Crystal record: Ta6Mn4CoPd (I4/mmm)

This crystal was derived from V3Mn2Co (P4/mmm) by replacing 50% of the Co by Pd in an ordered pattern, then replacing V by Ta.

We optimised the atoms and lattice with plane-wave r2SCAN in our DFT code, keeping the symmetry. For comparison we relaxed it with PBEsol (our DFT code).

Computing times, on virtual CPUs of a shared AMD EPYC server
Method | k-points | One run
r2SCAN (our DFT code) | 8×8×8 | 1.9 min on 2 CPUs
PBEsol (our DFT code) | 8×8×8 | 2.1 min on 1 CPU
rMS-RPBEl (VASP) | 8×8×8 | not given
r2SCAN (our DFT code, second run) | 8×8×8 | 2.3 min on 2 CPUs
PBEsol+DMFT (w2dynamics) | 8×8×8 | not given
One run is the wall time to compute the 12-atom cell from scratch, at fixed geometry with those k-points, plus any analysis of its bands, orbitals and charges, which differs between methods. DMFT's k-points and times are for primitive cells, which can have fewer atoms, and one run covers its bands and all the iterations of its loop.

r2SCAN tends to overstate a metal's moments. The formation energy's elemental references include antiferromagnetic fcc Mn. Bulk Ta6Mn4CoPd was computed with parallel spins. At its relaxed geometry under PBEsol, the lower of two antiparallel starts ends within 15 meV per magnetic atom, so the true order is left open. That test may not hold for r2SCAN, which finds much larger moments.

data_Ta6Mn4CoPd
_symmetry_space_group_name_H-M 'I4/mmm'
_symmetry_Int_Tables_number 139
_cell_length_a 4.309
_cell_length_b 4.309
_cell_length_c 18.913
_cell_angle_alpha 90
_cell_angle_beta 90
_cell_angle_gamma 90
loop_
_atom_site_label
_atom_site_fract_x
_atom_site_fract_y
_atom_site_fract_z
Ta1 0 0.5 0.25
Ta2 0 0.5 0.0897
Mn1 0 0 0.3302
Mn2 0 0 0.1679
Pd1 0 0 0.5
Co1 0 0 0

Property | Method and value
Formation energy (eV/atom) | r2SCAN gives −0.094, PBEsol gives −0.182
Spin moment per atom (μB) | r2SCAN gives 0.16, PBEsol gives 0.13
Volume per atom (Å³) | r2SCAN gives 14.63, PBEsol gives 14.32
Bulk modulus (GPa) | PBEsol gives 243

It has no band gap in r2SCAN, and the states at the Fermi level are mainly Ta d and Mn d. The hybrid HISS in our DFT code has no result, as its electronic state failed the program's own checks. The hybrid HSE06 in our DFT code has no result, as its electronic state failed the program's own checks. Dynamical mean-field theory (PBEsol+DMFT in w2dynamics; U = 7.3 eV and J = 0.88 eV on Co d; U = 6 eV and J = 0.76 eV on Mn d; U = 5.1 eV and J = 0.7 eV on Pd d) describes the paramagnet at 600 K. Such results depend on U and J. The paramagnet is a metal whose quasiparticles are damped, so its mass enhancement is rough. It has a mass enhancement of 1.7 and unscreened d moments of up to 0.9 μB.

At 0 K, r2SCAN finds no imaginary vibration at the zone centre, though the machine-learned potential PET-OMat-S finds it unstable, with imaginary vibration in a supercell of 48 atoms (down to 43i cm⁻¹).